Relaxed structures: TiNi6Zn

In TiNi6Zn, every Ti atom was replaced by Sc, Zr or Hf. Each began in the structure of TiNi6Zn, and the atoms and the lattice relaxed within its symmetry.

TiNi6Zn (P-6m2), spin-polarized, relaxed in r2SCAN (VASP):
{"group": "P-6m2", "cell": {"a": 5.057, "c": 4.063}, "sites": [["Ni", "3j", 0.5019, 0.0038, 0], ["Ni", "3k", 0.3422, 0.1711, 0.5], ["Ti", "1a", 0, 0, 0], ["Zn", "1d", "1/3", "2/3", 0.5]]}

ScNi6Zn (P-6m2), spin-polarized, relaxed in r2SCAN (VASP):
{"group": "P-6m2", "cell": {"a": 5.146, "c": 4.118}, "sites": [["Ni", "3j", 0.5024, 0.0048, 0], ["Ni", "3k", 0.3541, 0.177, 0.5], ["Sc", "1a", 0, 0, 0], ["Zn", "1d", "1/3", "2/3", 0.5]]}

ZrNi6Zn (P-6m2), spin-polarized, relaxed in r2SCAN (VASP):
{"group": "P-6m2", "cell": {"a": 5.183, "c": 4.124}, "sites": [["Ni", "3j", 0.502, 0.004, 0], ["Ni", "3k", 0.3552, 0.1776, 0.5], ["Zn", "1d", "1/3", "2/3", 0.5], ["Zr", "1a", 0, 0, 0]]}

HfNi6Zn (P-6m2), spin-polarized, relaxed in PBEsol (our DFT code):
{"group": "P-6m2", "cell": {"a": 5.145, "c": 4.101}, "sites": [["Hf", "1a", 0, 0, 0], ["Ni", "3j", 0.5016, 0.0032, 0], ["Ni", "3k", 0.3524, 0.1762, 0.5], ["Zn", "1d", "1/3", "2/3", 0.5]]}

ZrNi6Zn (P-6m2), held on the lattice of TiNi6Zn, relaxed in PBEsol (our DFT code):
{"group": "P-6m2", "cell": {"a": 5.038, "c": 4.044}, "sites": [["Ni", "3j", 0.5011, 0.0022, 0], ["Ni", "3k", 0.3518, 0.1759, 0.5], ["Zn", "1d", "1/3", "2/3", 0.5], ["Zr", "1a", 0, 0, 0]]}

ZrNi6Zn (P-6m2), held on the lattice of TiNi6Zn, relaxed in r2SCAN (VASP):
{"group": "P-6m2", "cell": {"a": 5.057, "c": 4.063}, "sites": [["Ni", "3j", 0.5012, 0.0024, 0], ["Ni", "3k", 0.3528, 0.1764, 0.5], ["Zn", "1d", "1/3", "2/3", 0.5], ["Zr", "1a", 0, 0, 0]]}
